Relaxed structures: Cs2NaLaCl6

In Cs2NaLaCl6, one Na atom in 4 was replaced by Ca or Sr. All runs used one cell of 40 atoms, in which the atoms and the lattice relaxed.

Ca substituting for Na in Cs2NaLaCl6 (Fm-3m), 1 in 4, spin-polarized, relaxed in PBEsol (VASP):
{"group": "Pm-3m", "cell": {"a": 10.909}, "sites": [["Ca", "1b", 0.5, 0.5, 0.5], ["Cl", "6e", 0, 0, 0.2511], ["Cl", "6f", 0.2546, 0.5, 0.5], ["Cl", "12h", 0, 0.2486, 0.5], ["Cs", "8g", 0.2457, 0.2457, 0.2457], ["La", "1a", 0, 0, 0], ["La", "3c", 0, 0.5, 0.5], ["Na", "3d", 0, 0, 0.5]]}

Sr substituting for Na in Cs2NaLaCl6 (Fm-3m), 1 in 4, spin-polarized, relaxed in PBEsol (VASP):
{"group": "Pm-3m", "cell": {"a": 11.013}, "sites": [["Cl", "6e", 0, 0, 0.2499], ["Cl", "6f", 0.2488, 0.5, 0.5], ["Cl", "12h", 0, 0.2497, 0.5], ["Cs", "8g", 0.2432, 0.2432, 0.2432], ["La", "1a", 0, 0, 0], ["La", "3c", 0, 0.5, 0.5], ["Na", "3d", 0, 0, 0.5], ["Sr", "1b", 0.5, 0.5, 0.5]]}
